Relaxed structures: In2Ga3Al3N8

The amount of C in In2Ga3Al3N8 was varied, by putting it in place of one N atom (site 1 of 8) in cells of 64 and 16 atoms. In each cell the atoms and the lattice relaxed.

In2Ga3Al3N8 (R3m), relaxed in PBEsol:
{"group": "R3m", "cell": {"a": 3.014, "c": 59.564}, "sites": [["Al", "3a", 0, 0, 0.439], ["Al", "3a", 0, 0, 0.8113], ["Al", "3a", 0, 0, 0.9381], ["Ga", "3a", 0, 0, 0.3112], ["Ga", "3a", 0, 0, 0.565], ["Ga", "3a", 0, 0, 0.6853], ["In", "3a", 0, 0, 0.0626], ["In", "3a", 0, 0, 0.1876], ["N", "3a", 0, 0, 0.1251], ["N", "3a", 0, 0, 0.2523], ["N", "3a", 0, 0, 0.3717], ["N", "3a", 0, 0, 0.4965], ["N", "3a", 0, 0, 0.6238], ["N", "3a", 0, 0, 0.7538], ["N", "3a", 0, 0, 0.8785], ["N", "3a", 0, 0, 0.9982]]}

C substituting for N (site 1 of 8) in In2Ga3Al3N8 (R3m), 3.12% C, spin-polarized, relaxed in r2SCAN:
{"group": "R3m", "cell": {"a": 6.027, "c": 59.757}, "sites": [["Al", "3a", 0, 0, 0.0623], ["Al", "3a", 0, 0, 0.1887], ["Al", "3a", 0, 0, 0.5608], ["Al", "9b", 0.0002, 0.5001, 0.1887], ["Al", "9b", 0.167, 0.3339, 0.8941], ["Al", "9b", 0.1675, 0.3349, 0.3956], ["C", "3a", 0, 0, 0.0017], ["Ga", "3a", 0, 0, 0.3146], ["Ga", "3a", 0, 0, 0.4352], ["Ga", "3a", 0, 0, 0.689], ["Ga", "9b", 0.0004, 0.5002, 0.4353], ["Ga", "9b", 0.001, 0.5005, 0.6892], ["Ga", "9b", 0.1672, 0.3345, 0.6477], ["In", "3a", 0, 0, 0.8125], ["In", "3a", 0, 0, 0.9371], ["In", "9b", 0.0003, 0.5002, 0.937], ["In", "9b", 0.1667, 0.3334, 0.1458], ["N", "3a", 0, 0, 0.1216], ["N", "3a", 0, 0, 0.2457], ["N", "3a", 0, 0, 0.3761], ["N", "3a", 0, 0, 0.5035], ["N", "3a", 0, 0, 0.6284], ["N", "3a", 0, 0, 0.7483], ["N", "3a", 0, 0, 0.8748], ["N", "9b", 0.0002, 0.5001, 0.2461], ["N", "9b", 0.0002, 0.5001, 0.0018], ["N", "9b", 0.0003, 0.5002, 0.1217], ["N", "9b", 0.0034, 0.5017, 0.3768], ["N", "9b", 0.1667, 0.3334, 0.8368], ["N", "9b", 0.1669, 0.3337, 0.208], ["N", "9b", 0.167, 0.3339, 0.0812], ["N", "9b", 0.1682, 0.3364, 0.9609]]}

C substituting for N (site 1 of 8) in In2Ga3Al3N8 (R3m), 3.12% C, spin-polarized, relaxed in PBEsol:
{"group": "R3m", "cell": {"a": 6.028, "c": 59.769}, "sites": [["Al", "3a", 0, 0, 0.0623], ["Al", "3a", 0, 0, 0.1886], ["Al", "3a", 0, 0, 0.5608], ["Al", "9b", 0.0003, 0.5001, 0.1887], ["Al", "9b", 0.167, 0.3339, 0.8941], ["Al", "9b", 0.1674, 0.3347, 0.3956], ["C", "3a", 0, 0, 0.0017], ["Ga", "3a", 0, 0, 0.3146], ["Ga", "3a", 0, 0, 0.4352], ["Ga", "3a", 0, 0, 0.689], ["Ga", "9b", 0.0004, 0.5002, 0.4353], ["Ga", "9b", 0.0012, 0.5006, 0.6892], ["Ga", "9b", 0.1673, 0.3347, 0.6477], ["In", "3a", 0, 0, 0.8125], ["In", "3a", 0, 0, 0.9371], ["In", "9b", 0.0003, 0.5002, 0.937], ["In", "9b", 0.1667, 0.3334, 0.1458], ["N", "3a", 0, 0, 0.1215], ["N", "3a", 0, 0, 0.2457], ["N", "3a", 0, 0, 0.3761], ["N", "3a", 0, 0, 0.5035], ["N", "3a", 0, 0, 0.6285], ["N", "3a", 0, 0, 0.7483], ["N", "3a", 0, 0, 0.8748], ["N", "9b", 0.0002, 0.5001, 0.246], ["N", "9b", 0.0003, 0.5001, 0.0018], ["N", "9b", 0.0004, 0.5002, 0.1217], ["N", "9b", 0.0035, 0.5017, 0.3768], ["N", "9b", 0.1667, 0.3334, 0.8369], ["N", "9b", 0.1669, 0.3338, 0.208], ["N", "9b", 0.167, 0.3339, 0.0812], ["N", "9b", 0.1683, 0.3366, 0.9609]]}

C substituting for N (site 1 of 8) in In2Ga3Al3N8 (R3m), 12.5% C, relaxed in r2SCAN:
16
Lattice="3.0134 0 0 -1.5067 -2.6097 0 0 1.7398 -20.1227" pbc="T T T"
Ga 0 0 -18.903
N 1.507 0.87 -17.695
In 1.507 -0.87 -16.258
N 0 0 -14.799
Al 1.507 0.87 -13.694
N 1.507 -0.87 -12.534
Al 0 0 -11.376
N 1.507 0.87 -10.269
In 1.507 -0.87 -8.813
N 0 0 -7.372
Ga 0 -1.74 -6.192
N 1.507 -0.87 -4.96
Al 0 0 -3.822
N 0 -1.74 -2.694
Ga 1.507 -0.87 -1.435
C 0 0 -0.106

C substituting for N (site 1 of 8) in In2Ga3Al3N8 (R3m), 12.5% C, relaxed in PBEsol:
16
Lattice="3.0131 0 0 -1.5066 -2.6095 0 0 1.7396 -20.1179" pbc="T T T"
Ga 0 0 -18.906
N 1.507 0.87 -17.697
In 1.507 -0.87 -16.258
N 0 0 -14.795
Al 1.507 0.87 -13.694
N 1.507 -0.87 -12.532
Al 0 0 -11.373
N 1.507 0.87 -10.269
In 1.507 -0.87 -8.811
N 0 0 -7.366
Ga 0 -1.74 -6.188
N 1.507 -0.87 -4.956
Al 0 0 -3.817
N 0 -1.74 -2.691
Ga 1.507 -0.87 -1.428
C 0 0 -0.106
